Relaxed structures: KH2PO4

In KH2PO4, one P atom in 4 was replaced by Si, Ge or As. All runs used one cell of 32 atoms, in which the atoms and the lattice relaxed.

KH2PO4 (Fdd2), relaxed in HSE06:
{"group": "Fdd2", "cell": {"a": 10.633, "b": 10.744, "c": 7.025}, "sites": [["H", "16b", 0.069, 0.2131, 0.8817], ["K", "8a", 0, 0, 0.2459], ["O", "16b", 0.0317, 0.3852, 0.3817], ["O", "16b", 0.1139, 0.0312, 0.6308], ["P", "8a", 0, 0, 0.7677]]}

KH2PO4 (Fdd2), relaxed in PBEsol:
{"group": "Fdd2", "cell": {"a": 10.523, "b": 10.598, "c": 6.923}, "sites": [["H", "16b", 0.0615, 0.2073, 0.8813], ["K", "8a", 0, 0, 0.2506], ["O", "16b", 0.0314, 0.3829, 0.3842], ["O", "16b", 0.1165, 0.0311, 0.6283], ["P", "8a", 0, 0, 0.7637]]}

KH2PO4 (Fdd2), relaxed in r2SCAN:
{"group": "Fdd2", "cell": {"a": 10.517, "b": 10.603, "c": 6.947}, "sites": [["H", "16b", 0.066, 0.2149, 0.8808], ["K", "8a", 0, 0, 0.248], ["O", "16b", 0.0344, 0.3839, 0.3828], ["O", "16b", 0.115, 0.034, 0.6296], ["P", "8a", 0, 0, 0.7675]]}

Si substituting for P in KH2PO4 (Fdd2), 1 in 4, spin-polarized, relaxed in HSE06:
32
Lattice="0 0 7.1058 5.4367 -5.3417 0 5.4365 5.3409 0" pbc="T T T"
K 0 0 0.031
P 5.437 0 0.117
O 2.36 -1.467 0.947
H 3.097 -0.768 0.936
O 6.678 -0.31 0.909
O 4.195 0.309 0.909
H 7.776 0.767 0.936
O 8.513 1.466 0.947
K 2.718 2.67 1.756
P 2.718 -2.671 1.921
O 5.817 -4.056 2.644
H 5.113 -3.345 2.649
H 5.761 3.344 2.649
O 5.056 4.055 2.644
O 3.937 -2.292 2.717
O 6.936 2.291 2.717
K 5.437 0 3.473
Si 0 0 3.563
O 7.768 -1.597 4.471
O 1.288 -0.368 4.504
H 8.922 -0.358 4.5
H 1.951 0.357 4.5
O 9.585 0.368 4.504
O 3.105 1.596 4.471
K 2.718 -2.671 5.303
P 2.718 2.67 5.534
O 5.137 -1.219 6.247
O 5.736 1.218 6.247
H 5.846 -1.939 6.3
H 5.028 1.938 6.3
O 6.95 -3.064 6.359
O 3.923 3.063 6.359

Si substituting for P in KH2PO4 (Fdd2), 1 in 4, spin-polarized, relaxed in PBEsol:
32
Lattice="0 0 6.973 5.313 -5.3592 0 5.3003 5.3461 0" pbc="T T T"
K 0 0 0.046
P 5.307 -0.007 0.119
O 2.297 -1.465 0.901
H 3.048 -0.724 0.922
O 6.555 -0.337 0.926
O 4.059 0.324 0.926
H 7.566 0.711 0.922
O 8.316 1.452 0.901
K 2.65 2.673 1.763
P 2.656 -2.68 1.867
O 5.714 -4.071 2.603
H 4.986 -3.339 2.62
H 5.627 3.326 2.62
O 4.899 4.058 2.603
O 3.887 -2.302 2.678
O 6.726 2.288 2.678
Si 0 0 3.534
K 5.307 -0.007 3.458
O 7.549 -1.505 4.352
O 3.064 1.492 4.352
O 1.286 -0.399 4.479
H 8.612 -0.332 4.456
H 2.002 0.319 4.456
O 9.328 0.386 4.479
K 2.656 -2.68 5.223
P 2.65 2.673 5.262
O 4.983 -1.231 6.131
O 5.63 1.218 6.131
O 6.749 -3.034 6.154
H 5.735 -1.959 6.163
H 4.879 1.946 6.163
O 3.864 3.02 6.154

Si substituting for P in KH2PO4 (Fdd2), 1 in 4, spin-polarized, relaxed in r2SCAN:
32
Lattice="0 0 7.0122 5.35 -5.2927 0 5.3573 5.2995 0" pbc="T T T"
K 0 0 0.034
P 5.354 0.003 0.12
O 2.292 -1.445 0.926
H 3.024 -0.732 0.922
O 6.593 -0.338 0.908
O 4.114 0.345 0.908
H 7.684 0.739 0.922
O 8.415 1.452 0.926
K 2.679 2.65 1.732
P 2.675 -2.646 1.901
O 5.76 -4.012 2.609
H 5.061 -3.29 2.615
H 5.646 3.296 2.615
O 4.948 4.019 2.609
O 3.891 -2.241 2.694
O 6.816 2.248 2.694
Si 0 0 3.524
K 5.354 0.003 3.454
O 7.606 -1.55 4.395
O 3.101 1.557 4.395
O 1.282 -0.398 4.462
H 8.746 -0.31 4.453
H 1.962 0.316 4.453
O 9.425 0.405 4.462
K 2.675 -2.646 5.26
P 2.679 2.65 5.424
H 5.727 -1.941 6.2
O 5.021 -1.212 6.157
O 5.687 1.219 6.157
H 4.98 1.948 6.2
O 6.827 -3.06 6.255
O 3.88 3.067 6.255

Ge substituting for P in KH2PO4 (Fdd2), 1 in 4, spin-polarized, relaxed in HSE06:
32
Lattice="0 0 7.1466 5.4672 -5.3594 0 5.4683 5.36 0" pbc="T T T"
K 0 0 0.021
P 5.468 0 0.119
O 6.712 -0.298 0.912
O 4.223 0.299 0.912
O 2.377 -1.473 0.993
H 3.121 -0.783 0.965
H 7.815 0.783 0.965
O 8.558 1.474 0.993
K 2.734 2.68 1.721
P 2.734 -2.68 1.967
O 5.896 -4 2.567
H 5.169 -3.314 2.619
H 5.767 3.315 2.619
O 5.039 4.001 2.567
O 3.955 -2.304 2.762
O 6.981 2.304 2.762
K 5.468 0 3.488
Ge 0 0 3.576
O 7.815 -1.604 4.471
O 3.12 1.604 4.471
O 1.361 -0.41 4.611
H 8.931 -0.333 4.564
H 2.004 0.333 4.564
O 9.575 0.41 4.611
K 2.734 -2.68 5.376
P 2.734 2.68 5.533
H 5.891 -1.934 6.33
O 5.177 -1.221 6.289
O 5.759 1.221 6.289
H 5.044 1.935 6.33
O 6.995 -3.067 6.359
O 3.94 3.068 6.359

Ge substituting for P in KH2PO4 (Fdd2), 1 in 4, spin-polarized, relaxed in PBEsol:
32
Lattice="0 0 7.0087 5.343 -5.3877 0 5.3266 5.3709 0" pbc="T T T"
K 0 0 0.048
P 5.335 -0.008 0.118
O 2.315 -1.477 0.946
H 3.072 -0.744 0.947
O 6.586 -0.329 0.923
O 4.084 0.312 0.923
H 7.598 0.728 0.947
O 8.355 1.46 0.946
K 2.663 2.685 1.731
P 2.671 -2.694 1.912
O 5.786 -4.023 2.53
O 4.884 4.006 2.53
H 5.033 -3.317 2.6
H 5.637 3.3 2.6
O 3.904 -2.319 2.722
O 6.765 2.303 2.722
K 5.335 -0.008 3.47
Ge 0 0 3.552
O 7.59 -1.516 4.345
O 3.079 1.499 4.345
H 8.616 -0.318 4.517
H 2.053 0.302 4.517
O 1.361 -0.438 4.592
O 9.309 0.422 4.592
P 2.663 2.685 5.246
K 2.671 -2.694 5.293
O 6.792 -3.044 6.142
O 3.878 3.027 6.142
H 5.775 -1.954 6.181
O 5.019 -1.235 6.164
O 5.65 1.219 6.164
H 4.894 1.938 6.181

Ge substituting for P in KH2PO4 (Fdd2), 1 in 4, spin-polarized, relaxed in r2SCAN:
32
Lattice="0 0 7.0454 5.3834 -5.3144 0 5.3913 5.322 0" pbc="T T T"
K 0 0 0.025
P 5.387 0.004 0.119
O 6.63 -0.325 0.908
O 4.144 0.333 0.908
O 2.31 -1.454 0.978
H 3.049 -0.75 0.954
H 7.726 0.758 0.954
O 8.464 1.461 0.978
K 2.696 2.661 1.687
P 2.692 -2.657 1.953
O 5.839 -3.958 2.528
O 4.936 3.966 2.528
H 5.115 -3.262 2.59
H 5.659 3.269 2.59
O 3.909 -2.255 2.745
O 6.865 2.262 2.745
Ge 0 0 3.534
K 5.387 0.004 3.467
O 7.655 -1.558 4.384
O 3.119 1.566 4.384
H 8.759 -0.291 4.506
H 2.016 0.299 4.506
O 1.358 -0.436 4.565
O 9.417 0.443 4.565
K 2.692 -2.657 5.337
P 2.696 2.661 5.409
O 6.876 -3.066 6.241
H 5.777 -1.936 6.219
O 5.064 -1.214 6.189
O 5.711 1.222 6.189
H 4.998 1.944 6.219
O 3.899 3.073 6.241

As substituting for P in KH2PO4 (Fdd2), 1 in 4, relaxed in HSE06:
32
Lattice="0 0 7.0828 5.4081 -5.3455 0 5.4085 5.3459 0" pbc="T T T"
P 5.408 0 0.128
H 3.105 -0.754 0.945
O 6.646 -0.322 0.928
O 4.171 0.322 0.928
H 7.712 0.755 0.945
O 2.366 -1.46 0.953
O 8.45 1.46 0.953
K 2.704 2.673 1.707
P 2.704 -2.673 1.914
O 5.79 -4.042 2.603
H 5.038 -3.347 2.644
H 5.779 3.348 2.644
O 5.027 4.042 2.603
O 3.936 -2.329 2.712
O 6.881 2.329 2.712
K 5.408 0 3.506
As 0 0 3.67
O 7.763 -1.467 4.463
H 8.463 -0.722 4.505
H 2.353 0.722 4.505
O 3.054 1.468 4.463
O 1.344 -0.383 4.557
O 9.473 0.384 4.557
K 2.704 -2.673 5.307
P 2.704 2.673 5.427
O 6.881 -3.018 6.228
H 5.82 -1.924 6.248
O 5.087 -1.216 6.248
O 5.73 1.216 6.248
H 4.997 1.925 6.248
O 3.936 3.019 6.228
K 0 0 7.069

As substituting for P in KH2PO4 (Fdd2), 1 in 4, relaxed in PBEsol:
32
Lattice="0 0 6.9739 5.336 -5.2954 0 5.3366 5.296 0" pbc="T T T"
K 0 0 0.014
P 5.336 0 0.097
O 2.336 -1.421 0.921
H 3.123 -0.673 0.925
O 6.583 -0.312 0.929
O 4.09 0.312 0.929
H 7.549 0.673 0.925
O 8.336 1.421 0.921
K 2.668 2.648 1.712
P 2.668 -2.648 1.86
O 5.715 -3.971 2.545
O 4.958 3.971 2.545
H 4.909 -3.243 2.61
H 5.764 3.244 2.61
O 3.906 -2.308 2.692
O 6.766 2.308 2.692
K 5.336 0 3.486
As 0 0 3.589
O 7.661 -1.428 4.372
H 8.406 -0.638 4.434
H 2.266 0.638 4.434
O 3.012 1.429 4.372
O 1.352 -0.379 4.512
O 9.321 0.38 4.512
K 2.668 -2.648 5.264
P 2.668 2.648 5.313
O 6.763 -2.984 6.146
H 5.803 -1.982 6.143
O 5.024 -1.23 6.131
O 5.648 1.231 6.131
H 4.87 1.983 6.143
O 3.909 2.985 6.146

As substituting for P in KH2PO4 (Fdd2), 1 in 4, relaxed in r2SCAN:
32
Lattice="0 0 6.9931 5.3397 -5.2927 0 5.3387 5.2918 0" pbc="T T T"
K 0 0 0.001
P 5.339 0 0.124
O 2.308 -1.435 0.938
H 3.047 -0.718 0.93
O 6.575 -0.346 0.923
O 4.103 0.345 0.923
H 7.631 0.717 0.93
O 8.371 1.434 0.938
K 2.669 2.646 1.695
P 2.67 -2.646 1.896
O 5.744 -3.987 2.561
H 4.99 -3.283 2.612
H 5.689 3.282 2.612
O 4.935 3.986 2.561
O 3.899 -2.277 2.695
O 6.779 2.276 2.695
K 5.339 0 3.479
As 0 0 3.624
O 7.635 -1.444 4.389
H 8.335 -0.686 4.435
H 2.343 0.685 4.435
O 3.044 1.443 4.389
O 1.345 -0.406 4.509
O 9.333 0.405 4.509
K 2.67 -2.646 5.268
P 2.669 2.646 5.349
O 6.779 -3.016 6.15
H 5.729 -1.935 6.158
O 4.995 -1.216 6.157
O 5.684 1.215 6.157
H 4.95 1.934 6.158
O 3.899 3.015 6.15
